Relaxed structures: Sn3Si5

In Sn3Si5, one Sn atom in 12 (site 1 of 3) was replaced by Al, Er or Bi. All runs used one cell of 32 atoms, in which the atoms and the lattice relaxed.

Sn3Si5 (Pm), relaxed in PBEsol (our DFT code):
{"group": "Pm", "cell": {"a": 5.862, "b": 4.128, "c": 8.241, "beta": 90.23}, "sites": [["Si", "1a", 0.4887, 0, 0.0048], ["Si", "1a", 0.725, 0, 0.2331], ["Si", "1b", 0.0355, 0.5, 0.7592], ["Si", "1b", 0.228, 0.5, 0.5086], ["Si", "1b", 0.2718, 0.5, 0.9928], ["Sn", "1a", 0.4886, 0, 0.4949], ["Sn", "1a", 0.774, 0, 0.7666], ["Sn", "1b", 0.9884, 0.5, 0.2399]]}

Sn3Si5 (Pm), relaxed in LDA (CP2K):
{"group": "Pm", "cell": {"a": 5.786, "b": 4.082, "c": 8.147, "beta": 90.22}, "sites": [["Si", "1a", 0.4899, 0, 0.0047], ["Si", "1a", 0.7267, 0, 0.2344], ["Si", "1b", 0.0331, 0.5, 0.7585], ["Si", "1b", 0.2297, 0.5, 0.508], ["Si", "1b", 0.2704, 0.5, 0.9932], ["Sn", "1a", 0.4891, 0, 0.4952], ["Sn", "1a", 0.7724, 0, 0.7653], ["Sn", "1b", 0.9888, 0.5, 0.2406]]}

Al substituting for Sn (site 1 of 3) in Sn3Si5 (Pm), 1 in 12, relaxed in PBEsol (our DFT code):
32
Lattice="5.8397 0 -8.2121 -5.8481 -8.2112 -0.0059 -5.8481 8.2112 -0.0059" pbc="T T T"
Si -4.269 -2.046 -8.164
Si 1.578 -2.044 -8.158
Si -4.269 2.046 -8.164
Si 1.578 2.044 -8.158
Sn -1.325 -4.111 -6.295
Si -5.66 -2.02 -6.253
Sn -1.328 0 -6.305
Si -5.66 2.02 -6.253
Sn -1.325 4.111 -6.295
Si 0.217 -2.054 -6.224
Sn -7.258 0 -6.175
Si 0.217 2.054 -6.224
Si -4.528 -2.061 -4.187
Si 1.384 -1.959 -4.181
Si 1.384 1.959 -4.181
Si -4.528 2.061 -4.187
Sn -3.005 -4.134 -4.073
Sn -2.985 0 -4.065
Sn -3.005 4.134 -4.073
Al 2.842 0 -4.042
Sn -0.047 -2.053 -2.001
Sn -5.931 -2.026 -1.984
Si -7.521 0 -2.012
Sn -5.931 2.026 -1.984
Sn -0.047 2.053 -2.001
Si -1.604 -4.106 -1.923
Si -1.6 0 -1.901
Si -1.604 4.106 -1.923
Si -8.823 0 -0.075
Si -2.992 -4.104 -0.048
Si -2.97 0 -0.016
Si -2.992 4.104 -0.048

Er substituting for Sn (site 1 of 3) in Sn3Si5 (Pm), 1 in 12, spin-polarized, relaxed in PBEsol (our DFT code):
32
Lattice="5.8578 0 -8.1545 -5.9039 -8.1851 -0.0328 -5.9039 8.1851 -0.0328" pbc="T T T"
Si 2.804 0 -8.17
Sn -1.363 0 -6.368
Sn -1.378 -4.117 -6.302
Si 0.171 -2.078 -6.279
Si -5.819 -1.952 -6.341
Si -5.819 1.952 -6.341
Si 0.171 2.078 -6.279
Sn -1.378 4.117 -6.302
Sn 4.283 0 -5.99
Si -4.591 -2.047 -4.333
Si 1.363 -1.778 -4.295
Si 1.363 1.778 -4.295
Si -4.591 2.047 -4.333
Sn -3.151 -4.204 -4.148
Sn -3.151 4.204 -4.148
Sn -3.048 0 -4.05
Er -8.65 0 -3.175
Sn -5.937 -2.135 -2.087
Sn -0.093 -2.055 -2.119
Sn -5.937 2.135 -2.087
Sn -0.093 2.055 -2.119
Si -1.707 -4.089 -2.019
Si -1.707 4.089 -2.019
Si -1.641 0 -1.881
Si -6.85 0 -0.959
Si -9.077 0 -0.153
Si -3.001 -4.116 -0.081
Si -10.279 -2.082 -0.09
Si -10.279 2.082 -0.09
Si -3.001 4.116 -0.081
Si -4.288 -2.084 -0.029
Si -4.288 2.084 -0.029

Bi substituting for Sn (site 1 of 3) in Sn3Si5 (Pm), 1 in 12, relaxed in PBEsol (our DFT code):
32
Lattice="5.833 0 -8.2147 -5.8581 -8.32 -0.0177 -5.8581 8.32 -0.0177" pbc="T T T"
Si -4.272 -2.089 -8.183
Si 1.588 -2.089 -8.169
Si -4.272 2.089 -8.183
Si 1.588 2.089 -8.169
Sn -7.104 0 -6.481
Sn -1.342 -4.155 -6.323
Si -5.653 -2.11 -6.263
Si 0.182 -2.075 -6.268
Sn -1.344 0 -6.328
Si -5.653 2.11 -6.263
Si 0.182 2.075 -6.268
Sn -1.342 4.155 -6.323
Si -4.536 -2.074 -4.192
Si 1.266 -2.146 -4.181
Si -4.536 2.074 -4.192
Si 1.266 2.146 -4.181
Sn -3.004 -4.146 -4.082
Sn -3.012 0 -4.085
Bi 2.876 0 -4.095
Sn -3.004 4.146 -4.082
Sn -5.929 -2.101 -1.979
Sn -5.929 2.101 -1.979
Si -1.622 -4.157 -1.916
Sn -0.091 -2.076 -1.943
Si -7.423 0 -1.852
Si -1.626 0 -1.92
Sn -0.091 2.076 -1.943
Si -1.622 4.157 -1.916
Si -8.897 0 -0.051
Si -3.04 0 -0.063
Si -3.011 -4.159 -0.045
Si -3.011 4.159 -0.045

Bi substituting for Sn (site 1 of 3) in Sn3Si5 (Pm), 1 in 12, relaxed in LDA (CP2K):
32
Lattice="5.7573 0 -8.1227 -5.7844 -8.2207 -0.0192 -5.7844 8.2207 -0.0192" pbc="T T T"
Si -4.23 -2.063 -8.101
Si 1.557 -2.064 -8.084
Si -4.23 2.063 -8.101
Si 1.557 2.064 -8.084
Sn -7.034 0 -6.389
Sn -1.335 -4.106 -6.244
Si -5.597 -2.082 -6.192
Si 0.164 -2.051 -6.196
Sn -1.337 0 -6.244
Si -5.597 2.082 -6.192
Si 0.164 2.051 -6.196
Sn -1.335 4.106 -6.244
Si 1.254 -2.13 -4.133
Si -4.471 -2.05 -4.146
Si -4.471 2.05 -4.146
Si 1.254 2.13 -4.133
Sn -2.961 -4.094 -4.041
Sn -2.973 0 -4.043
Bi 2.834 0 -4.039
Sn -2.961 4.094 -4.041
Sn -5.849 -2.078 -1.967
Sn -5.849 2.078 -1.967
Si -1.594 -4.109 -1.906
Sn -0.089 -2.053 -1.929
Si -1.596 0 -1.913
Sn -0.089 2.053 -1.929
Si -1.594 4.109 -1.906
Si -7.312 0 -1.836
Si -2.992 0 -0.063
Si -2.965 -4.111 -0.043
Si -8.775 0 -0.05
Si -2.965 4.111 -0.043
